Relaxed structures: SnSi2C3

One point defect at a time was put into SnSi2C3: C vacancy (site 4 of 6); Sn vacancy (site 2 of 2). The perfect cell has 36 atoms. Its lattice was held, and the atoms relaxed.

SnSi2C3 (P3m1), relaxed in PBE (VASP):
{"group": "P3m1", "cell": {"a": 3.262, "c": 16.116}, "sites": [["C", "1a", 0, 0, 0.2138], ["C", "1a", 0, 0, 0.5239], ["C", "1b", "1/3", "2/3", 0.3691], ["C", "1b", "1/3", "2/3", 0.8679], ["C", "1c", "2/3", "1/3", 0.0611], ["C", "1c", "2/3", "1/3", 0.7169], ["Si", "1a", 0, 0, 0.3314], ["Si", "1b", "1/3", "2/3", 0.4873], ["Si", "1c", "2/3", "1/3", 0.1761], ["Si", "1c", "2/3", "1/3", 0.832], ["Sn", "1a", 0, 0, 0.6613], ["Sn", "1b", "1/3", "2/3", 0.0055]]}

A neutral C vacancy (site 4 of 6) in SnSi2C3 (P3m1), 36-atom cell, relaxed in PBE (VASP):
{"group": "P31m", "cell": {"a": 5.65, "c": 16.116}, "sites": [["C", "1a", 0, 0, 0.4773], ["C", "2b", "1/3", "2/3", 0.4788], ["C", "2b", "1/3", "2/3", 0.785], ["C", "3c", 0, 0.3297, 0.9342], ["C", "3c", 0, 0.3339, 0.2831], ["C", "3c", 0, 0.6669, 0.1308], ["C", "3c", 0, 0.6672, 0.6343], ["Si", "1a", 0, 0, 0.6839], ["Si", "2b", "1/3", "2/3", 0.6681], ["Si", "3c", 0, 0.3335, 0.1676], ["Si", "3c", 0, 0.353, 0.8194], ["Si", "3c", 0, 0.6699, 0.5157], ["Sn", "1a", 0, 0, 0.3393], ["Sn", "2b", "1/3", "2/3", 0.3402], ["Sn", "3c", 0, 0.6656, 0.9919]]}

A neutral Sn vacancy (site 2 of 2) in SnSi2C3 (P3m1), 36-atom cell, spin-polarized, relaxed in PBE (VASP):
{"group": "P31m", "cell": {"a": 5.65, "c": 16.116}, "sites": [["C", "1a", 0, 0, 0.1432], ["C", "1a", 0, 0, 0.6308], ["C", "2b", "1/3", "2/3", 0.1316], ["C", "2b", "1/3", "2/3", 0.6302], ["C", "3c", 0, 0.3331, 0.4759], ["C", "3c", 0, 0.3346, 0.7855], ["C", "3c", 0, 0.6656, 0.2831], ["C", "3c", 0, 0.6922, 0.9394], ["Si", "1a", 0, 0, 0.5123], ["Si", "2b", "1/3", "2/3", 0.512], ["Si", "3c", 0, 0.3344, 0.6677], ["Si", "3c", 0, 0.6659, 0.1671], ["Si", "3c", 0, 0.6735, 0.8239], ["Sn", "2b", "1/3", "2/3", 0.995], ["Sn", "3c", 0, 0.3323, 0.3384]]}
